Relaxed structures: CoAg2Al3

In CoAg2Al3, one Al atom in 12 (site 3 of 3) was replaced by B, Ge or Cd. All runs used one cell of 24 atoms, in which the atoms and the lattice relaxed.

B substituting for Al (site 3 of 3) in CoAg2Al3 (P3m1), 1 in 12, spin-polarized, relaxed in PBE (VASP):
{"group": "P3m1", "cell": {"a": 5.748, "c": 12.824}, "sites": [["Ag", "1a", 0, 0, 0.4179], ["Ag", "1c", "2/3", "1/3", 0.2279], ["Ag", "3d", 0.001, 0.5005, 0.4221], ["Ag", "3d", 0.1671, 0.3342, 0.2275], ["Al", "1a", 0, 0, 0.0527], ["Al", "1c", "2/3", "1/3", 0.5964], ["Al", "3d", 0.0003, 0.5001, 0.7739], ["Al", "3d", 0.1627, 0.3254, 0.5996], ["Al", "3d", 0.5005, 0.0009, 0.0518], ["B", "1a", 0, 0, 0.8359], ["Co", "1c", "2/3", "1/3", 0.9118], ["Co", "3d", 0.166, 0.332, 0.9109]]}

Ge substituting for Al (site 3 of 3) in CoAg2Al3 (P3m1), 1 in 12, spin-polarized, relaxed in PBE (VASP):
{"group": "P3m1", "cell": {"a": 5.785, "c": 12.831}, "sites": [["Ag", "1a", 0, 0, 0.424], ["Ag", "1c", "2/3", "1/3", 0.2292], ["Ag", "3d", 0, 0.5, 0.4215], ["Ag", "3d", 0.1666, 0.3332, 0.2301], ["Al", "1a", 0, 0, 0.0574], ["Al", "1c", "2/3", "1/3", 0.5983], ["Al", "3d", 0.0006, 0.5003, 0.7775], ["Al", "3d", 0.1663, 0.3326, 0.5982], ["Al", "3d", 0.5002, 0.0005, 0.0553], ["Co", "1c", "2/3", "1/3", 0.9149], ["Co", "3d", 0.1656, 0.3313, 0.9161], ["Ge", "1a", 0, 0, 0.7801]]}

Cd substituting for Al (site 3 of 3) in CoAg2Al3 (P3m1), 1 in 12, spin-polarized, relaxed in PBE (VASP):
{"group": "P3m1", "cell": {"a": 5.808, "c": 12.917}, "sites": [["Ag", "1a", 0, 0, 0.422], ["Ag", "1c", "2/3", "1/3", 0.2306], ["Ag", "3d", 0.1664, 0.3328, 0.2301], ["Ag", "3d", 0.5006, 0.0011, 0.4205], ["Al", "1a", 0, 0, 0.0541], ["Al", "1c", "2/3", "1/3", 0.5979], ["Al", "3d", 0.0006, 0.5003, 0.7795], ["Al", "3d", 0.1715, 0.343, 0.5935], ["Al", "3d", 0.5008, 0.0016, 0.0589], ["Cd", "1a", 0, 0, 0.7666], ["Co", "1c", "2/3", "1/3", 0.9176], ["Co", "3d", 0.1741, 0.3482, 0.9213]]}
